Relaxed structures: YIrZn

In YIrZn, one Y atom in 9 was replaced by Sc or Gd. All runs used one cell of 27 atoms, in which the atoms and the lattice relaxed.

YIrZn (P31m), relaxed in PBEsol:
{"group": "P31m", "cell": {"a": 7.019, "c": 3.889}, "sites": [["Ir", "1a", 0, 0, 0.9996], ["Ir", "2b", "1/3", "2/3", 0.5004], ["Y", "3c", 0, 0.5922, 0], ["Zn", "3c", 0, 0.2462, 0.4999]]}

Sc substituting for Y in YIrZn (P31m), 1 in 9, relaxed in PBEsol:
27
Lattice="6.9816 -0.0254 3.8674 -3.5127 6.0842 3.8673 -3.4688 -6.0589 3.8674" pbc="T T T"
Zn -0.816 -1.466 1.973
Zn 1.678 -0.026 1.973
Zn -0.833 1.443 1.995
Y -2.069 -3.611 3.871
Y 1.433 -2.482 3.903
Y -2.837 0.007 3.91
Y 4.162 -0.014 3.871
Y 1.413 2.46 3.91
Sc -2.115 3.664 3.873
Ir -3.481 6.029 3.855
Ir 0.018 -0.031 3.984
Ir -3.492 2.104 5.748
Ir -0.076 4.076 5.748
Ir -0.001 -4.094 5.807
Ir 3.546 -2.046 5.807
Zn -0.93 -1.576 5.821
Zn 1.83 0.018 5.821
Zn -0.916 1.586 5.772
Ir -3.585 -2.075 5.857
Ir 3.589 2.067 5.857
Ir -0.01 0.018 7.624
Y 1.431 -2.478 7.696
Y -2.889 0.011 7.686
Y 1.435 2.508 7.686
Zn -0.84 -1.466 9.61
Zn 1.689 -0.006 9.61
Zn -0.844 1.461 9.625

Sc substituting for Y in YIrZn (P31m), 1 in 9, relaxed in r2SCAN:
27
Lattice="7.0317 -0.0257 3.9033 -3.5379 6.1278 3.9029 -3.4936 -6.1025 3.9033" pbc="T T T"
Zn -0.816 -1.469 1.99
Zn 1.68 -0.028 1.99
Zn -0.837 1.45 2.015
Y -2.084 -3.638 3.905
Y 1.444 -2.502 3.945
Y -2.858 0.01 3.948
Y 4.192 -0.014 3.905
Y 1.42 2.48 3.948
Sc -2.133 3.694 3.907
Ir -3.505 6.07 3.894
Ir 0.019 -0.032 4.018
Zn -0.918 1.59 5.828
Ir -3.51 2.125 5.801
Ir -0.086 4.102 5.801
Ir -0.006 -4.126 5.861
Ir -3.614 -2.094 5.91
Ir 3.576 -2.057 5.861
Zn -0.933 -1.578 5.874
Zn 1.833 0.019 5.874
Ir 3.62 2.083 5.91
Ir -0.01 0.017 7.696
Y 1.441 -2.496 7.763
Y -2.911 0.007 7.757
Y 1.449 2.524 7.757
Zn -0.836 -1.468 9.701
Zn 1.689 -0.01 9.701
Zn -0.843 1.461 9.713

Gd substituting for Y in YIrZn (P31m), 1 in 9, spin-polarized, relaxed in PBEsol:
27
Lattice="7.0199 -0.0013 3.8924 -3.5112 6.0815 3.8926 -3.5088 -6.08 3.8924" pbc="T T T"
Zn -0.867 -1.491 1.946
Zn 1.725 0.006 1.946
Zn -0.859 1.487 1.938
Y -2.077 -3.598 3.891
Y 1.432 -2.481 3.896
Y -2.861 -0.001 3.894
Ir 0.001 -0.002 3.892
Y 4.155 -0.001 3.891
Y 1.432 2.478 3.894
Gd -2.074 3.593 3.889
Ir -0.001 -4.052 5.842
Ir -3.509 -2.026 5.839
Ir 3.509 -2.025 5.842
Zn -0.862 -1.496 5.841
Zn 1.727 -0.001 5.841
Zn -0.86 1.49 5.845
Ir -3.51 2.033 5.84
Ir 3.509 2.026 5.839
Ir -0.006 4.056 5.84
Y 1.432 -2.481 7.784
Y -2.864 0.005 7.785
Ir 0 0 7.79
Y 1.428 2.482 7.785
Zn -0.872 -1.499 9.727
Zn 1.734 0.006 9.727
Zn -0.866 1.499 9.732
Ir 0.002 -0.004 11.668

Gd substituting for Y in YIrZn (P31m), 1 in 9, spin-polarized, relaxed in r2SCAN:
27
Lattice="7.0776 0.0006 3.925 -3.5384 6.1287 3.9252 -3.5394 -6.1291 3.925" pbc="T T T"
Zn -0.872 -1.497 1.962
Zn 1.732 0.007 1.962
Zn -0.862 1.493 1.953
Y -2.096 -3.628 3.924
Y 1.443 -2.499 3.927
Y -2.885 -0.002 3.925
Ir 0 0 3.922
Y 4.19 0.001 3.924
Y 1.444 2.497 3.925
Gd -2.09 3.621 3.922
Ir -0.001 -4.082 5.89
Ir -3.534 -2.04 5.887
Ir 3.536 -2.04 5.89
Zn -0.863 -1.498 5.889
Zn 1.729 -0.002 5.889
Zn -0.861 1.491 5.894
Ir -3.54 2.045 5.892
Ir 3.534 2.041 5.887
Ir -0.001 4.088 5.892
Y 1.444 -2.501 7.85
Y -2.885 0.004 7.851
Ir 0.001 -0.001 7.858
Y 1.439 2.5 7.851
Zn -0.875 -1.503 9.81
Zn 1.739 0.006 9.81
Zn -0.868 1.504 9.814
Ir 0.001 -0.001 11.767
